Relaxed structures: Nb3B2

Biaxial strain was applied to Nb3B2 in the (001) plane. Positive strain is tensile. The atoms and the rest of the lattice relaxed, so that the only stress is the imposed one.

Nb3B2 (P4/mbm), -1.2% biaxial strain in the (001) plane, relaxed in r2SCAN (VASP):
{"group": "P4/mbm", "cell": {"a": 6.131, "c": 3.314}, "sites": [["B", "4g", 0.1056, 0.3944, 0], ["Nb", "2a", 0, 0, 0], ["Nb", "4h", 0.1786, 0.6786, 0.5]]}

Nb3B2 (P4/mbm), -1.2% biaxial strain in the (001) plane, relaxed in PBEsol (GPAW):
{"group": "P4/mbm", "cell": {"a": 6.086, "c": 3.285}, "sites": [["B", "4g", 0.1061, 0.3939, 0], ["Nb", "2a", 0, 0, 0], ["Nb", "4h", 0.1786, 0.6786, 0.5]]}

Nb3B2 (P4/mbm), +1.2% biaxial strain in the (001) plane, relaxed in r2SCAN (VASP):
{"group": "P4/mbm", "cell": {"a": 6.28, "c": 3.269}, "sites": [["B", "4g", 0.1052, 0.3948, 0], ["Nb", "2a", 0, 0, 0], ["Nb", "4h", 0.1785, 0.6785, 0.5]]}

Nb3B2 (P4/mbm), +1.2% biaxial strain in the (001) plane, relaxed in PBEsol (GPAW):
{"group": "P4/mbm", "cell": {"a": 6.234, "c": 3.239}, "sites": [["B", "4g", 0.1058, 0.3942, 0], ["Nb", "2a", 0, 0, 0], ["Nb", "4h", 0.1785, 0.6785, 0.5]]}

Nb3B2 (P4/mbm), +2.4% biaxial strain in the (001) plane, relaxed in r2SCAN (VASP):
{"group": "P4/mbm", "cell": {"a": 6.355, "c": 3.25}, "sites": [["B", "4g", 0.1049, 0.3951, 0], ["Nb", "2a", 0, 0, 0], ["Nb", "4h", 0.1785, 0.6785, 0.5]]}

Nb3B2 (P4/mbm), +2.4% biaxial strain in the (001) plane, relaxed in PBEsol (GPAW):
{"group": "P4/mbm", "cell": {"a": 6.308, "c": 3.219}, "sites": [["B", "4g", 0.1056, 0.3944, 0], ["Nb", "2a", 0, 0, 0], ["Nb", "4h", 0.1786, 0.6786, 0.5]]}

Nb3B2 (P4/mbm), +2.4% biaxial strain in the (001) plane, other dimensions held, relaxed in r2SCAN (VASP):
{"group": "P4/mbm", "cell": {"a": 6.355, "c": 3.291}, "sites": [["B", "4g", 0.1049, 0.3951, 0], ["Nb", "2a", 0, 0, 0], ["Nb", "4h", 0.1783, 0.6783, 0.5]]}

Nb3B2 (P4/mbm), +2.4% biaxial strain in the (001) plane, other dimensions held, relaxed in PBEsol (GPAW):
{"group": "P4/mbm", "cell": {"a": 6.308, "c": 3.261}, "sites": [["B", "4g", 0.1056, 0.3944, 0], ["Nb", "2a", 0, 0, 0], ["Nb", "4h", 0.1783, 0.6783, 0.5]]}
